SiGeN2F2 (Cmmm)

This crystal was built from SnGeN2F2 (Cmmm; itself made from GeO2 by substitution) by replacing Sn by Si.

Structure relaxed by PBEsol in the program VASP. Also run on that structure: the hybrid HSE06@PBE (GPAW). Relaxed separately: the machine-learned potential PET-MAD-S 1.6.

Computing times, on virtual CPUs of a shared server
Method | k-points | One run
PBEsol (VASP) | 8×8×12 | not given
HSE06@PBE (GPAW) | 5×5×7 | 5.3 min on 2 CPUs
PET-MAD-S 1.6 | n/a | under 1 s on 1 CPU
One run is the wall time to compute the 6-atom cell from scratch, at fixed geometry with those k-points, plus any analysis of its bands, orbitals and charges, which differs between methods.

A machine-learned potential finds that this structure, once disturbed, distorts and gains at least 65 meV per atom. The HSE06@PBE k-mesh misses a band edge, which was reached by a step of 0.12 eV along the PBEsol bands.

data_SiGeN2F2
_symmetry_space_group_name_H-M 'Cmmm'
_symmetry_Int_Tables_number 65
_cell_length_a 5.844
_cell_length_b 7.369
_cell_length_c 2.825
_cell_angle_alpha 90
_cell_angle_beta 90
_cell_angle_gamma 90
loop_
_atom_site_label
_atom_site_fract_x
_atom_site_fract_y
_atom_site_fract_z
N1 0.1935 0 0.5
F1 0 0.3064 0
Ge1 0 0.5 0.5
Si1 0 0 0

Si has 2 F at 2.26 and 4 N at 1.81 Å; Ge has 4 F at 2.01 and 2 N at 1.79 Å.

Property | Method and value
Band gap (eV) | PBEsol gives 1.42, HSE06@PBE gives 2.89
Formation energy (eV/atom) | PBEsol gives −1.189, PET-MAD-S 1.6 gives −1.221
Volume per atom (Å³) | PBEsol gives 10.14, PET-MAD-S 1.6 gives 9.99
Bulk modulus (GPa) | PET-MAD-S 1.6 gives 99
Highest TO phonon at Γ (cm⁻¹) | PBEsol gives 998, PET-MAD-S 1.6 gives 1031

In PBEsol the gap is indirect; the valence edge is mainly N p.

At 0 K, PBEsol finds no imaginary vibration at the zone centre, though PET-MAD-S 1.6 finds it unstable, with imaginary vibration at the zone centre (down to 120i cm⁻¹).